Relaxed structures: CdZn3S2Se2

One point defect at a time was put into CdZn3S2Se2: S vacancy; Zn vacancy (site 2 of 2); Zn-on-Cd antisite. The perfect cell has 32 atoms. Its lattice was held, and the atoms relaxed.

A neutral S vacancy in CdZn3S2Se2 (Cmm2), 32-atom cell, relaxed in PBEsol (GPAW):
31
Lattice="0 7.907 -5.6061 0 7.907 5.6061 7.9521 0 5.6061" pbc="T T T"
Zn 1.841 6.029 -2.619
Zn 1.841 9.785 -2.619
S 1.836 3.952 -1.46
S 1.836 11.862 -1.46
Cd 0.686 7.907 -0.73
Zn 4.389 7.907 0.222
Se 7.884 5.832 1.483
Se 3.94 5.954 1.505
Se 3.94 9.86 1.505
Se 7.884 9.982 1.483
Se 3.871 1.854 1.565
Se 3.871 13.96 1.565
Zn 1.863 5.938 2.84
Zn 1.863 9.876 2.84
Zn 5.93 5.962 2.951
Zn 5.93 9.852 2.951
S 6.04 3.934 4.148
S 2.103 7.907 4.137
S 6.04 11.88 4.148
S 5.952 7.907 4.237
Cd 3.933 4.021 5.527
Cd 0.047 7.907 5.546
Cd 3.933 11.793 5.527
Zn 7.923 4.012 5.579
Zn 4.012 7.907 5.555
Zn 7.923 11.802 5.579
Se 7.939 6.046 6.909
Se 7.939 9.768 6.909
Zn 5.982 5.925 8.409
Zn 5.982 9.889 8.409
S 5.893 7.907 9.731

A neutral Zn vacancy (site 2 of 2) in CdZn3S2Se2 (Cmm2), 32-atom cell, spin-polarized, relaxed in PBEsol (GPAW):
{"group": "Fmm2", "cell": {"a": 15.814, "b": 15.904, "c": 11.212}, "sites": [["Cd", "8c", 0, 0.2431, 0.2399], ["Cd", "8d", 0.2384, 0, 0.2464], ["S", "8c", 0, 0.1156, 0.1163], ["S", "8c", 0, 0.1206, 0.6249], ["S", "16e", 0.2484, 0.1302, 0.1188], ["Se", "8d", 0.1044, 0, 0.3815], ["Se", "8d", 0.1244, 0, 0.8783], ["Se", "16e", 0.1305, 0.2475, 0.3807], ["Zn", "4a", 0, 0, 0.7454], ["Zn", "8b", 0.25, 0.25, 0.2415], ["Zn", "16e", 0.1212, 0.1262, 0.0054], ["Zn", "16e", 0.1245, 0.1217, 0.5087]]}

A neutral Zn-on-Cd antisite in CdZn3S2Se2 (Cmm2), 32-atom cell, relaxed in PBEsol (GPAW):
{"group": "Fmm2", "cell": {"a": 15.814, "b": 15.904, "c": 11.212}, "sites": [["Cd", "4a", 0, 0, 0.4932], ["Cd", "8b", 0.25, 0.25, 0.4934], ["S", "8c", 0, 0.1231, 0.8771], ["S", "8c", 0, 0.1324, 0.37], ["S", "16e", 0.2492, 0.1186, 0.3684], ["Se", "8d", 0.1235, 0, 0.1237], ["Se", "8d", 0.1317, 0, 0.6302], ["Se", "16e", 0.1192, 0.2489, 0.6324], ["Zn", "4a", 0, 0, 0.9938], ["Zn", "8c", 0, 0.2475, 0.9932], ["Zn", "8d", 0.2479, 0, 0.9926], ["Zn", "16e", 0.1239, 0.1234, 0.7585], ["Zn", "16e", 0.124, 0.1241, 0.2539]]}
